GaAu2Cu9 (P-3m1)

GaAu2Cu9 was built from AuCu3 (Pm-3m) by replacing 33.3% of the Au by Al in an ordered pattern, then replacing Al by Ga.

The geometry is from r2SCAN (500 eV cutoff) under symmetry constraints. Values from the hybrid HSE06 and PBEsol follow a separate relaxation.

Computing times, on virtual CPUs of a shared AMD EPYC server
Method | k-points | One run
r2SCAN | 8×8×6 | 98 s on 1 CPU
PBEsol | 8×8×6 | 66 s on 1 CPU
r2SCAN+SOC | 8×8×6 | 76 s on 4 CPUs
HSE06 | 8×8×6 | 44 s on 16 CPUs
One run is the wall time to compute the 12-atom cell from scratch, at fixed geometry with those k-points, plus any analysis of its bands, orbitals and charges, which differs between methods.

HSE06 tends to make a metal's bands too wide and its moments too large, so a GGA is often nearer to measurement. The density of states is a broadened average over interpolated bands, and can be 20% or more from the value at the Fermi level itself.

The crystal is trigonal (P-3m1). Its primitive cell in POSCAR format:
GaAu2Cu9
1.0
3.7097 0 3.7097
0 3.7097 3.7097
-3.7165 -3.7165 3.7165
Cu Ga Au
9 1 2
Direct
0 0.5 0
0.3283 0.8359 0.3261
0.6717 0.1641 0.6739
0.5 0 0
0.8359 0.3283 0.3261
0.1641 0.6717 0.6739
0.1641 0.1641 0.6739
0.5 0.5 0
0.8359 0.8359 0.3261
0 0 0
0.3333 0.3333 0.3401
0.6667 0.6667 0.6599

Property | Method and value
Formation energy (eV/atom) | r2SCAN gives −0.047, HSE06 gives −0.077, PBEsol gives −0.056
Volume per atom (Å³) | r2SCAN gives 12.79, HSE06 gives 13.21, PBEsol gives 12.60
Bulk modulus (GPa) | PBEsol gives 164
Density of states within 0.4 eV of E_F (states/eV per atom) | r2SCAN gives 0.30, HSE06 gives 0.25, PBEsol gives 0.31
Shear modulus (GPa) | PBEsol gives 47
Debye temperature from elasticity (K) | PBEsol gives 293

It has no band gap in r2SCAN. It has none in HSE06 either.

At 0 K, r2SCAN finds no imaginary vibration at the zone centre.